Relaxed structures: TaNb2N3

In TaNb2N3, every N atom was replaced by C or P. Each began in the structure of TaNb2N3, and the atoms and the lattice relaxed within its symmetry.

TaNb2N3 (P-3m1), unstable to distortion according to a learned potential, relaxed in PBEsol (VASP):
{"group": "P-3m1", "cell": {"a": 3.088, "c": 7.629}, "sites": [["N", "1a", 0, 0, 0], ["N", "2d", "1/3", "2/3", 0.662], ["Nb", "2d", "1/3", "2/3", 0.1679], ["Ta", "1b", 0, 0, 0.5]]}

TaNb2P3 (P-3m1), unstable to distortion according to a learned potential, relaxed in PBEsol (VASP):
{"group": "P-3m1", "cell": {"a": 3.556, "c": 8.661}, "sites": [["Nb", "2d", "1/3", "2/3", 0.1681], ["P", "1a", 0, 0, 0], ["P", "2d", "1/3", "2/3", 0.6651], ["Ta", "1b", 0, 0, 0.5]]}

TaNb2C3 (P-3m1), held on the lattice of TaNb2N3, relaxed in PBEsol (VASP):
{"group": "P-3m1", "cell": {"a": 3.088, "c": 7.63}, "sites": [["C", "1a", 0, 0, 0], ["C", "2d", "1/3", "2/3", 0.6653], ["Nb", "2d", "1/3", "2/3", 0.1656], ["Ta", "1b", 0, 0, 0.5]]}
